Relaxed structures: Ba2Ca2Sb2Se

In Ba2Ca2Sb2Se, every Ba atom was replaced by Sr or Pb. Each began in the structure of Ba2Ca2Sb2Se, and the atoms and the lattice relaxed within its symmetry.

Ba2Ca2Sb2Se (I4/mmm), unstable to distortion according to a learned potential, relaxed in PBEsol (Quantum ESPRESSO):
{"group": "I4/mmm", "cell": {"a": 5.299, "c": 17.866}, "sites": [["Ba", "4e", 0, 0, 0.1772], ["Ca", "4c", 0, 0.5, 0], ["Sb", "4e", 0, 0, 0.3746], ["Se", "2a", 0, 0, 0]]}

Ba2Ca2Sb2Se (I4/mmm), unstable to distortion according to a learned potential, relaxed in r2SCAN (VASP):
{"group": "I4/mmm", "cell": {"a": 5.372, "c": 18.126}, "sites": [["Ba", "4e", 0, 0, 0.1771], ["Ca", "4c", 0, 0.5, 0], ["Sb", "4e", 0, 0, 0.3738], ["Se", "2a", 0, 0, 0]]}

Ba2Ca2Sb2Se (I4/mmm), unstable to distortion according to a learned potential, relaxed in WC (SIESTA):
{"group": "I4/mmm", "cell": {"a": 5.305, "c": 17.922}, "sites": [["Ba", "4e", 0, 0, 0.1775], ["Ca", "4c", 0, 0.5, 0], ["Sb", "4e", 0, 0, 0.3743], ["Se", "2a", 0, 0, 0]]}

Sr2Ca2Sb2Se (I4/mmm), unstable to distortion according to a learned potential, relaxed in PBEsol (Quantum ESPRESSO):
{"group": "I4/mmm", "cell": {"a": 5.26, "c": 17.023}, "sites": [["Ca", "4c", 0, 0.5, 0], ["Sb", "4e", 0, 0, 0.3709], ["Se", "2a", 0, 0, 0], ["Sr", "4e", 0, 0, 0.1785]]}

Sr2Ca2Sb2Se (I4/mmm), unstable to distortion according to a learned potential, relaxed in r2SCAN (VASP):
{"group": "I4/mmm", "cell": {"a": 5.325, "c": 17.273}, "sites": [["Ca", "4c", 0, 0.5, 0], ["Sb", "4e", 0, 0, 0.3701], ["Se", "2a", 0, 0, 0], ["Sr", "4e", 0, 0, 0.1785]]}

Sr2Ca2Sb2Se (I4/mmm), unstable to distortion according to a learned potential, relaxed in WC (SIESTA):
{"group": "I4/mmm", "cell": {"a": 5.268, "c": 17.093}, "sites": [["Ca", "4c", 0, 0.5, 0], ["Sb", "4e", 0, 0, 0.3708], ["Se", "2a", 0, 0, 0], ["Sr", "4e", 0, 0, 0.179]]}

Pb2Ca2Sb2Se (I4/mmm), unstable to distortion according to a learned potential, relaxed in PBEsol (Quantum ESPRESSO):
{"group": "I4/mmm", "cell": {"a": 5.217, "c": 16.788}, "sites": [["Ca", "4c", 0, 0.5, 0], ["Pb", "4e", 0, 0, 0.186], ["Sb", "4e", 0, 0, 0.3681], ["Se", "2a", 0, 0, 0]]}

Pb2Ca2Sb2Se (I4/mmm), unstable to distortion according to a learned potential, relaxed in r2SCAN (VASP):
{"group": "I4/mmm", "cell": {"a": 5.303, "c": 16.986}, "sites": [["Ca", "4c", 0, 0.5, 0], ["Pb", "4e", 0, 0, 0.1891], ["Sb", "4e", 0, 0, 0.3681], ["Se", "2a", 0, 0, 0]]}

Pb2Ca2Sb2Se (I4/mmm), unstable to distortion according to a learned potential, relaxed in WC (SIESTA):
{"group": "I4/mmm", "cell": {"a": 5.241, "c": 16.869}, "sites": [["Ca", "4c", 0, 0.5, 0], ["Pb", "4e", 0, 0, 0.1867], ["Sb", "4e", 0, 0, 0.3691], ["Se", "2a", 0, 0, 0]]}

Sr2Ca2Sb2Se (I4/mmm), held on the lattice of Ba2Ca2Sb2Se, relaxed in HSE06 (VASP):
{"group": "I4/mmm", "cell": {"a": 5.367, "c": 18.076}, "sites": [["Ca", "4c", 0, 0.5, 0], ["Sb", "4e", 0, 0, 0.3692], ["Se", "2a", 0, 0, 0], ["Sr", "4e", 0, 0, 0.1772]]}

Sr2Ca2Sb2Se (I4/mmm), held on the lattice of Ba2Ca2Sb2Se, relaxed in PBEsol (Quantum ESPRESSO):
{"group": "I4/mmm", "cell": {"a": 5.299, "c": 17.866}, "sites": [["Ca", "4c", 0, 0.5, 0], ["Sb", "4e", 0, 0, 0.3697], ["Se", "2a", 0, 0, 0], ["Sr", "4e", 0, 0, 0.1768]]}

Sr2Ca2Sb2Se (I4/mmm), held on the lattice of Ba2Ca2Sb2Se, relaxed in r2SCAN (VASP):
{"group": "I4/mmm", "cell": {"a": 5.372, "c": 18.126}, "sites": [["Ca", "4c", 0, 0.5, 0], ["Sb", "4e", 0, 0, 0.369], ["Se", "2a", 0, 0, 0], ["Sr", "4e", 0, 0, 0.1769]]}

Sr2Ca2Sb2Se (I4/mmm), held on the lattice of Ba2Ca2Sb2Se, relaxed in WC (SIESTA):
{"group": "I4/mmm", "cell": {"a": 5.306, "c": 17.923}, "sites": [["Ca", "4c", 0, 0.5, 0], ["Sb", "4e", 0, 0, 0.3696], ["Se", "2a", 0, 0, 0], ["Sr", "4e", 0, 0, 0.1774]]}
